Relaxed structures: NbOsSb

One point defect at a time was put into NbOsSb: Os-on-Sb antisite; Os vacancy; Os interstitial. The perfect cell has 24 atoms. Its lattice was held, and the atoms relaxed.

NbOsSb (F-43m), relaxed in MS1 (VASP):
{"group": "F-43m", "cell": {"a": 6.173}, "sites": [["Nb", "4a", 0, 0, 0], ["Os", "4d", 0.25, 0.25, 0.75], ["Sb", "4b", 0, 0, 0.5]]}

A neutral Os-on-Sb antisite in NbOsSb (F-43m), 24-atom cell, spin-polarized, relaxed in r2SCAN (VASP):
{"group": "F-43m", "cell": {"a": 12.4}, "sites": [["Nb", "4a", 0, 0, 0], ["Nb", "4b", 0, 0, 0.5], ["Nb", "24g", 0.0002, 0.25, 0.75], ["Os", "4d", 0.25, 0.25, 0.75], ["Os", "16e", 0.125, 0.125, 0.125], ["Os", "16e", 0.13, 0.13, 0.63], ["Sb", "4c", 0.25, 0.25, 0.25], ["Sb", "24f", 0, 0, 0.2505]]}

A neutral Os-on-Sb antisite in NbOsSb (F-43m), 24-atom cell, spin-polarized, relaxed in PBEsol (VASP):
{"group": "F-43m", "cell": {"a": 12.335}, "sites": [["Nb", "4a", 0, 0, 0], ["Nb", "4b", 0, 0, 0.5], ["Nb", "24g", 0.0001, 0.25, 0.25], ["Os", "4d", 0.25, 0.25, 0.75], ["Os", "16e", 0.125, 0.125, 0.125], ["Os", "16e", 0.1304, 0.1304, 0.6304], ["Sb", "4c", 0.25, 0.25, 0.25], ["Sb", "24f", 0, 0, 0.2509]]}

A neutral Os-on-Sb antisite in NbOsSb (F-43m), 24-atom cell, spin-polarized, relaxed in MS1 (VASP):
{"group": "F-43m", "cell": {"a": 12.346}, "sites": [["Nb", "4a", 0, 0, 0], ["Nb", "4b", 0, 0, 0.5], ["Nb", "24g", 0.0003, 0.25, 0.75], ["Os", "4d", 0.25, 0.25, 0.75], ["Os", "16e", 0.125, 0.125, 0.125], ["Os", "16e", 0.1302, 0.1302, 0.6302], ["Sb", "4c", 0.25, 0.25, 0.25], ["Sb", "24f", 0, 0, 0.2507]]}

A neutral Os vacancy in NbOsSb (F-43m), 24-atom cell, spin-polarized, relaxed in r2SCAN (VASP):
{"group": "F-43m", "cell": {"a": 12.4}, "sites": [["Nb", "16e", 0.1241, 0.1241, 0.1241], ["Nb", "16e", 0.1283, 0.1283, 0.6283], ["Os", "4c", 0.25, 0.25, 0.25], ["Os", "24f", 0, 0, 0.2511], ["Sb", "16e", 0.1253, 0.1253, 0.3747], ["Sb", "16e", 0.1292, 0.1292, 0.8708]]}

A neutral Os vacancy in NbOsSb (F-43m), 24-atom cell, spin-polarized, relaxed in PBEsol (VASP):
{"group": "F-43m", "cell": {"a": 12.335}, "sites": [["Nb", "16e", 0.124, 0.124, 0.124], ["Nb", "16e", 0.1286, 0.1286, 0.6286], ["Os", "4c", 0.25, 0.25, 0.25], ["Os", "24f", 0, 0, 0.2509], ["Sb", "16e", 0.1252, 0.1252, 0.3748], ["Sb", "16e", 0.1296, 0.1296, 0.8704]]}

A neutral Os vacancy in NbOsSb (F-43m), 24-atom cell, spin-polarized, relaxed in MS1 (VASP):
{"group": "F-43m", "cell": {"a": 12.346}, "sites": [["Nb", "16e", 0.1242, 0.1242, 0.1242], ["Nb", "16e", 0.1289, 0.1289, 0.6289], ["Os", "4c", 0.25, 0.25, 0.25], ["Os", "24f", 0, 0, 0.2509], ["Sb", "16e", 0.1251, 0.1251, 0.3749], ["Sb", "16e", 0.1288, 0.1288, 0.8712]]}

A neutral Os interstitial in NbOsSb (F-43m), 24-atom cell, spin-polarized, relaxed in r2SCAN (VASP):
{"group": "F-43m", "cell": {"a": 12.4}, "sites": [["Nb", "16e", 0.1242, 0.1242, 0.6242], ["Nb", "16e", 0.1278, 0.1278, 0.1278], ["Os", "4a", 0, 0, 0], ["Os", "4c", 0.25, 0.25, 0.25], ["Os", "4d", 0.25, 0.25, 0.75], ["Os", "24f", 0, 0, 0.2472], ["Sb", "16e", 0.1244, 0.1244, 0.3756], ["Sb", "16e", 0.1292, 0.1292, 0.8708]]}

A neutral Os interstitial in NbOsSb (F-43m), 24-atom cell, spin-polarized, relaxed in PBEsol (VASP):
{"group": "F-43m", "cell": {"a": 12.335}, "sites": [["Nb", "16e", 0.1241, 0.1241, 0.6241], ["Nb", "16e", 0.1279, 0.1279, 0.1279], ["Os", "4a", 0, 0, 0], ["Os", "4c", 0.25, 0.25, 0.25], ["Os", "4d", 0.25, 0.25, 0.75], ["Os", "24f", 0, 0, 0.2471], ["Sb", "16e", 0.1243, 0.1243, 0.3757], ["Sb", "16e", 0.1294, 0.1294, 0.8706]]}

A neutral Os interstitial in NbOsSb (F-43m), 24-atom cell, spin-polarized, relaxed in MS1 (VASP):
{"group": "F-43m", "cell": {"a": 12.346}, "sites": [["Nb", "16e", 0.1241, 0.1241, 0.6241], ["Nb", "16e", 0.1278, 0.1278, 0.1278], ["Os", "4a", 0, 0, 0], ["Os", "4c", 0.25, 0.25, 0.25], ["Os", "4d", 0.25, 0.25, 0.75], ["Os", "24f", 0, 0, 0.2471], ["Sb", "16e", 0.1244, 0.1244, 0.3756], ["Sb", "16e", 0.1292, 0.1292, 0.8708]]}
